Relaxed structures: PdSbSe

Films of PdSbSe with (001) faces were cut to different thicknesses. Each has the bulk's composition, and bare surfaces. The in-plane lattice was held at the bulk's, and all atoms relaxed.

The (001) surface of PdSbSe (P213), 6.3 Å film, relaxed in PBEsol (VASP):
12
Lattice="6.3116 0 0 0 6.3116 0 0 0 17.7479" pbc="T T F"
Se 2.347 0.851 6.527
Sb 5.619 5.703 6.578
Pd 4.623 1.626 7.412
Pd 1.594 4.919 7.487
Se 3.961 4.051 7.818
Sb 0.791 2.415 7.936
Sb 3.947 0.741 9.812
Se 0.805 5.417 9.93
Pd 1.467 1.53 10.336
Pd 4.75 4.549 10.261
Se 5.503 2.305 11.221
Sb 2.463 3.765 11.17

The (001) surface of PdSbSe (P213), 9.5 Å film, relaxed in PBEsol (VASP):
18
Lattice="6.3116 0 0 0 6.3116 0 0 0 20.9041" pbc="T T F"
Sb 5.922 5.594 6.545
Se 2.68 0.721 6.624
Pd 4.944 1.548 7.432
Pd 1.899 4.809 7.514
Sb 1.059 2.34 7.932
Se 4.268 3.989 7.924
Sb 3.958 0.813 9.74
Se 0.805 5.537 9.723
Pd 4.777 4.71 10.429
Pd 1.534 1.555 10.475
Se 5.506 2.381 11.181
Sb 2.354 3.969 11.165
Se 2.044 0.834 12.98
Sb 5.252 5.496 12.972
Pd 4.413 1.653 13.39
Pd 1.367 4.704 13.472
Se 3.632 3.877 14.28
Sb 0.39 2.438 14.36

The (001) surface of PdSbSe (P213), 12.6 Å film, relaxed in PBEsol (VASP):
24
Lattice="6.3116 0 0 0 6.3116 0 0 0 24.0603" pbc="T T F"
Sb 5.741 5.606 6.52
Se 2.481 0.779 6.577
Pd 4.784 1.581 7.393
Pd 1.732 4.841 7.469
Sb 0.898 2.366 7.946
Se 4.095 4.026 7.907
Sb 3.831 0.792 9.703
Se 0.666 5.54 9.735
Pd 4.633 4.709 10.448
Pd 1.414 1.564 10.479
Se 5.368 2.349 11.242
Sb 2.227 3.975 11.212
Se 2.212 0.806 12.818
Sb 5.383 5.492 12.848
Pd 4.57 1.591 13.581
Pd 1.477 4.759 13.612
Se 3.822 3.928 14.325
Sb 0.675 2.364 14.357
Sb 4.054 0.789 16.114
Se 0.939 5.442 16.153
Pd 4.888 4.626 16.591
Pd 1.628 1.575 16.667
Se 5.637 2.377 17.484
Sb 2.585 3.861 17.54
